Relaxed structures: InSb

In InSb, one Sb atom in 16 was replaced by P, As or Se. All runs used one cell of 32 atoms, in which the atoms and the lattice relaxed.

P substituting for Sb in InSb (F-43m), 1 in 16, relaxed in PBE (VASP):
{"group": "I-43m", "cell": {"a": 13.19}, "sites": [["In", "8c", 0.1156, 0.1156, 0.1156], ["In", "24g", 0.125, 0.3735, 0.3735], ["P", "2a", 0, 0, 0], ["Sb", "6b", 0, 0, 0.5], ["Sb", "24g", 0.0002, 0.2471, 0.2471]]}

As substituting for Sb in InSb (F-43m), 1 in 16, relaxed in PBE (VASP):
{"group": "I-43m", "cell": {"a": 13.222}, "sites": [["As", "2a", 0, 0, 0], ["In", "8c", 0.1189, 0.1189, 0.1189], ["In", "24g", 0.1249, 0.374, 0.374], ["Sb", "6b", 0, 0, 0.5], ["Sb", "24g", 0, 0.2481, 0.2481]]}

Se substituting for Sb in InSb (F-43m), 1 in 16, relaxed in PBE (VASP):
{"group": "I-43m", "cell": {"a": 13.271}, "sites": [["In", "8c", 0.1238, 0.1238, 0.1238], ["In", "24g", 0.124, 0.3741, 0.3741], ["Sb", "6b", 0, 0, 0.5], ["Sb", "24g", 0.0018, 0.2487, 0.7513], ["Se", "2a", 0, 0, 0]]}
